Relaxed structures: In5GaAs6

In In5GaAs6, every As atom was replaced by N, P or Sb. Each began in the structure of In5GaAs6, and the atoms and the lattice relaxed within its symmetry.

In5GaP6 (Pm), held on the lattice of In5GaAs6, relaxed in PBE (Quantum ESPRESSO):
{"group": "Pm", "cell": {"a": 7.497, "b": 4.322, "c": 10.598, "beta": 90.04}, "sites": [["Ga", "1a", 0.3355, 0, 0.5822], ["In", "1a", 0.0025, 0, 0.2499], ["In", "1a", 0.6635, 0, 0.9166], ["In", "1b", 0.1695, 0.5, 0.9108], ["In", "1b", 0.4982, 0.5, 0.2562], ["In", "1b", 0.8328, 0.5, 0.5827], ["P", "1a", 0.001, 0, 0.9969], ["P", "1a", 0.3328, 0, 0.3463], ["P", "1a", 0.6525, 0, 0.6636], ["P", "1b", 0.1798, 0.5, 0.658], ["P", "1b", 0.4978, 0.5, 0.0041], ["P", "1b", 0.8341, 0.5, 0.3327]]}
